Relaxed structures: GaS

In GaS, one S atom in 24 (site 1 of 4) was replaced by P or Bi. All runs used one cell of 48 atoms, in which the atoms and the lattice relaxed.

P substituting for S (site 1 of 4) in GaS (P63mc), 1 in 24, spin-polarized, relaxed in PBE+D3(BJ):
{"group": "P31m", "cell": {"a": 6.25, "c": 30.354}, "sites": [["Ga", "1a", 0, 0, 0.0396], ["Ga", "1a", 0, 0, 0.4641], ["Ga", "1a", 0, 0, 0.5447], ["Ga", "1a", 0, 0, 0.9589], ["Ga", "2b", "1/3", "2/3", 0.0396], ["Ga", "2b", "1/3", "2/3", 0.4643], ["Ga", "2b", "1/3", "2/3", 0.545], ["Ga", "2b", "1/3", "2/3", 0.959], ["Ga", "3c", 0, 0.3333, 0.211], ["Ga", "3c", 0, 0.3333, 0.2917], ["Ga", "3c", 0, 0.6657, 0.7884], ["Ga", "3c", 0, 0.6737, 0.7074], ["P", "1a", 0, 0, 0.6721], ["S", "1a", 0, 0, 0.1755], ["S", "1a", 0, 0, 0.3272], ["S", "1a", 0, 0, 0.8238], ["S", "2b", "1/3", "2/3", 0.1755], ["S", "2b", "1/3", "2/3", 0.3272], ["S", "2b", "1/3", "2/3", 0.6756], ["S", "2b", "1/3", "2/3", 0.8243], ["S", "3c", 0, 0.3324, 0.5802], ["S", "3c", 0, 0.3336, 0.4287], ["S", "3c", 0, 0.6666, 0.9236], ["S", "3c", 0, 0.6667, 0.0752]]}

Bi substituting for S (site 1 of 4) in GaS (P63mc), 1 in 24, spin-polarized, relaxed in PBE+D3(BJ):
{"group": "P31m", "cell": {"a": 6.234, "c": 31.417}, "sites": [["Bi", "1a", 0, 0, 0.6615], ["Ga", "1a", 0, 0, 0.0431], ["Ga", "1a", 0, 0, 0.4552], ["Ga", "1a", 0, 0, 0.5332], ["Ga", "1a", 0, 0, 0.9652], ["Ga", "2b", "1/3", "2/3", 0.0431], ["Ga", "2b", "1/3", "2/3", 0.4552], ["Ga", "2b", "1/3", "2/3", 0.5331], ["Ga", "2b", "1/3", "2/3", 0.9652], ["Ga", "3c", 0, 0.3333, 0.2876], ["Ga", "3c", 0, 0.3333, 0.2097], ["Ga", "3c", 0, 0.6667, 0.7976], ["Ga", "3c", 0, 0.6709, 0.7196], ["S", "1a", 0, 0, 0.1753], ["S", "1a", 0, 0, 0.3222], ["S", "1a", 0, 0, 0.8322], ["S", "2b", "1/3", "2/3", 0.1753], ["S", "2b", "1/3", "2/3", 0.3222], ["S", "2b", "1/3", "2/3", 0.6847], ["S", "2b", "1/3", "2/3", 0.8322], ["S", "3c", 0, 0.3331, 0.4208], ["S", "3c", 0, 0.3343, 0.5679], ["S", "3c", 0, 0.6666, 0.9308], ["S", "3c", 0, 0.6667, 0.0777]]}
